Relaxed structures: CrCl3

Sheets with different numbers of (001) layers were taken from layered CrCl3, stacked as in the bulk. Each sheet stands free in vacuum, and its atoms and in-plane lattice relaxed.

CrCl3 (C2/m), spin-polarized, relaxed in rev-vdW-DF2 (VASP):
{"group": "C2/m", "cell": {"a": 5.95, "b": 10.299, "c": 6.049, "beta": 108.58}, "sites": [["Cl", "4i", 0.2216, 0, 0.7339], ["Cl", "8j", 0.2491, 0.1762, 0.2688], ["Cr", "4h", 0, 0.1666, 0.5]]}

CrCl3 (C2/m), spin-polarized, relaxed in vdW-DF (SIESTA):
{"group": "C2/m", "cell": {"a": 6.112, "b": 10.579, "c": 6.3, "beta": 108.34}, "sites": [["Cl", "4i", 0.2175, 0, 0.7289], ["Cl", "8j", 0.2495, 0.1774, 0.2739], ["Cr", "4h", 0, 0.1666, 0.5]]}

A sheet of CrCl3 (C2/m), 1 layer, spin-polarized, relaxed in rev-vdW-DF2 (VASP):
8
Lattice="5.9516 -0.0014 0 -2.9745 5.1549 0 0 0 15.6817" pbc="T T F"
Cl 4.85 1.741 6.506
Cl 2.061 3.567 6.506
Cl -0.915 5.072 6.506
Cr 3.982 0.023 7.841
Cr -1.969 3.461 7.841
Cl 3.114 1.742 9.175
Cl -0.047 3.567 9.175
Cl 2.929 5.071 9.175

A sheet of CrCl3 (C2/m), 1 layer, spin-polarized, relaxed in vdW-DF (SIESTA):
8
Lattice="6.1033 -0.0015 0 -3.0504 5.2864 0 0 0 15.6817" pbc="T T F"
Cl 4.962 1.786 6.479
Cl 2.119 3.669 6.479
Cl -0.932 5.19 6.479
Cr 4.083 0.024 7.841
Cr -2.019 3.549 7.841
Cl 3.205 1.786 9.202
Cl -0.054 3.669 9.202
Cl 2.998 5.189 9.202

A sheet of CrCl3 (C2/m), 2 layers, spin-polarized, relaxed in rev-vdW-DF2 (VASP):
16
Lattice="5.9476 -0.0008 0 -2.9719 5.1518 0 0 0 21.4152" pbc="T T F"
Cl 4.847 1.738 6.486
Cl 2.059 3.564 6.484
Cl -0.916 5.067 6.486
Cr 3.978 0.021 7.821
Cr -1.969 3.456 7.821
Cl 3.102 1.738 9.149
Cl -0.044 3.555 9.149
Cl 2.927 5.067 9.161
Cl 3.894 0.075 12.266
Cl 1.096 1.898 12.255
Cl -1.88 3.411 12.266
Cr 3.018 1.792 13.594
Cr 0.045 3.509 13.594
Cl 2.148 0.075 14.929
Cl -1.008 1.898 14.929
Cl 1.965 3.401 14.931

A sheet of CrCl3 (C2/m), 2 layers, spin-polarized, relaxed in vdW-DF (SIESTA):
16
Lattice="6.1052 -0.0006 0 -3.0506 5.2884 0 0 0 21.4152" pbc="T T F"
Cl 2.121 3.672 6.35
Cl 4.963 1.786 6.352
Cl -0.932 5.192 6.352
Cr 4.084 0.023 7.712
Cr -2.021 3.549 7.712
Cl 3.197 1.785 9.065
Cl -0.051 3.662 9.065
Cl 2.998 5.19 9.08
Cl 3.983 0.076 12.35
Cl 1.132 1.96 12.335
Cl -1.924 3.489 12.35
Cr 3.097 1.839 13.703
Cr 0.046 3.601 13.703
Cl 2.218 0.076 15.064
Cl -1.042 1.959 15.064
Cl 2.009 3.478 15.066
